Relaxed structures: CsAlF4

In CsAlF4, a fraction x of the Al atoms was replaced by Ga. Every composition used one cell of 12 atoms with 2 of these sites, and the atoms and the lattice relaxed.

CsAlF4 (P4/mmm), relaxed in r2SCAN (our DFT code):
{"group": "P4/mmm", "cell": {"a": 3.72, "c": 6.493}, "sites": [["Al", "1d", 0.5, 0.5, 0.5], ["Cs", "1a", 0, 0, 0], ["F", "2e", 0, 0.5, 0.5], ["F", "2h", 0.5, 0.5, 0.2297]]}

CsAlF4 (P4/mmm), relaxed in r2SCAN+D4 (our DFT code):
{"group": "P4/mmm", "cell": {"a": 3.714, "c": 6.471}, "sites": [["Al", "1d", 0.5, 0.5, 0.5], ["Cs", "1a", 0, 0, 0], ["F", "2e", 0, 0.5, 0.5], ["F", "2h", 0.5, 0.5, 0.2289]]}

CsAlF4 (P4/mmm), relaxed in optB88-vdW (CP2K):
{"group": "P4/mmm", "cell": {"a": 3.769, "c": 6.462}, "sites": [["Al", "1d", 0.5, 0.5, 0.5], ["Cs", "1a", 0, 0, 0], ["F", "2e", 0, 0.5, 0.5], ["F", "2h", 0.5, 0.5, 0.227]]}

Cs2AlGaF8 (I4/mmm), relaxed in PBEsol (our DFT code):
{"group": "I4/mmm", "cell": {"a": 5.381, "c": 12.907}, "sites": [["Al", "2a", 0, 0, 0], ["Cs", "4d", 0, 0.5, 0.25], ["F", "4e", 0, 0, 0.1369], ["F", "4e", 0, 0, 0.3581], ["F", "8h", 0.244, 0.244, 0], ["Ga", "2b", 0, 0, 0.5]]}

Cs2AlGaF8 (I4/mmm), relaxed in r2SCAN+D4 (our DFT code):
{"group": "I4/mmm", "cell": {"a": 5.365, "c": 12.887}, "sites": [["Al", "2a", 0, 0, 0], ["Cs", "4d", 0, 0.5, 0.25], ["F", "4e", 0, 0, 0.1363], ["F", "4e", 0, 0, 0.3587], ["F", "8h", 0.2441, 0.2441, 0], ["Ga", "2b", 0, 0, 0.5]]}

Cs2AlGaF8 (I4/mmm), relaxed in optB88-vdW (CP2K):
{"group": "I4/mmm", "cell": {"a": 5.46, "c": 12.866}, "sites": [["Al", "2a", 0, 0, 0], ["Cs", "4d", 0, 0.5, 0.25], ["F", "4e", 0, 0, 0.1375], ["F", "4e", 0, 0, 0.3564], ["F", "8h", 0.2431, 0.2431, 0], ["Ga", "2b", 0, 0, 0.5]]}

CsGaF4 (P4/mmm), relaxed in r2SCAN (our DFT code):
{"group": "P4/mmm", "cell": {"a": 3.879, "c": 6.453}, "sites": [["Cs", "1a", 0, 0, 0], ["F", "2e", 0, 0.5, 0.5], ["F", "2h", 0.5, 0.5, 0.217], ["Ga", "1d", 0.5, 0.5, 0.5]]}

CsGaF4 (P4/mmm), relaxed in PBEsol (our DFT code):
{"group": "P4/mmm", "cell": {"a": 3.888, "c": 6.44}, "sites": [["Cs", "1a", 0, 0, 0], ["F", "2e", 0, 0.5, 0.5], ["F", "2h", 0.5, 0.5, 0.2151], ["Ga", "1d", 0.5, 0.5, 0.5]]}

CsGaF4 (P4/mmm), relaxed in r2SCAN+D4 (our DFT code):
{"group": "P4/mmm", "cell": {"a": 3.872, "c": 6.429}, "sites": [["Cs", "1a", 0, 0, 0], ["F", "2e", 0, 0.5, 0.5], ["F", "2h", 0.5, 0.5, 0.2161], ["Ga", "1d", 0.5, 0.5, 0.5]]}
